Ca4Cu2S5O (C2/m)

This crystal was modelled from Ca2CuO3 (Immm) by replacing 83.3% of the O by S in an ordered pattern.

Method
The geometry is from r2SCAN (VASP, 520 eV cutoff) under symmetry constraints. Values from PBEsol (VASP) and the machine-learned potential MACE-MPA-0 follow a separate relaxation.

Computing times, on virtual CPUs of a shared AMD EPYC server
Method | k-points | One run
r2SCAN (VASP) | 7×7×7 | not given
PBEsol (VASP) | 7×7×7 | not given
HSE06 (VASP) | 6×6×6 | not given
MACE-MPA-0 | n/a | under 1 s on 1 CPU
PBEsol+DMFT (w2dynamics) | 6×6×6 | 15 min on 8 CPUs
One run is the wall time to compute the 12-atom cell from scratch, at fixed geometry with those k-points, plus any analysis of its bands, orbitals and charges, which differs between methods. HSE06 (VASP) takes its exact exchange from every second k-point along each axis. DMFT's k-points and times are for primitive cells, which can have fewer atoms, and one run covers its bands and all the iterations of its loop.

A machine-learned potential finds that this structure, once disturbed, distorts and gains at least 13 meV per atom. The formation energy's elemental references include the S8 molecule. The density of states is a broadened average over interpolated bands, and can be 20% or more from the value at the Fermi level itself.

Structure
data_Ca4Cu2S5O
_symmetry_space_group_name_H-M 'C2/m'
_symmetry_Int_Tables_number 12
_cell_length_a 5.76
_cell_length_b 14.22
_cell_length_c 5.756
_cell_angle_alpha 90
_cell_angle_beta 98.09
_cell_angle_gamma 90
loop_
_atom_site_label
_atom_site_fract_x
_atom_site_fract_y
_atom_site_fract_z
O1 0 0 0.5
S1 0 0.5 0
S2 0.2473 0.1584 0.2525
Ca1 0.2619 0.3611 0.2613
Cu1 0.2307 0 0.2705

Properties
Method | Formation energy (eV/atom) | Volume per atom (Å³) | Bulk modulus (GPa) | Density of states within 0.4 eV of E_F (states/eV per atom)
r2SCAN | −1.714 | 19.45 | n/a | 0.10
PBEsol | −1.547 | 18.81 | n/a | 0.11
MACE-MPA-0 | −1.525 | 19.77 | 62 | n/a

It has no band gap in r2SCAN, and the states at the Fermi level are mainly Cu d and S p. Dynamical mean-field theory (PBEsol+DMFT in w2dynamics; U = 9.4 eV and J = 0.98 eV on Cu d; a static U of 8 eV on O p and 3 eV on S p) describes the paramagnet at 600 K. Such results depend on U and J, and a gap is typically 0.6 eV off. The paramagnet is an insulator, whose states are 4% Cu d just below the gap and 12% just above. It has a gap of about 0.3 eV and no large unscreened d moment.

Stability
At 0 K, MACE-MPA-0 finds it unstable, with imaginary vibration at the zone centre (down to 104i cm⁻¹).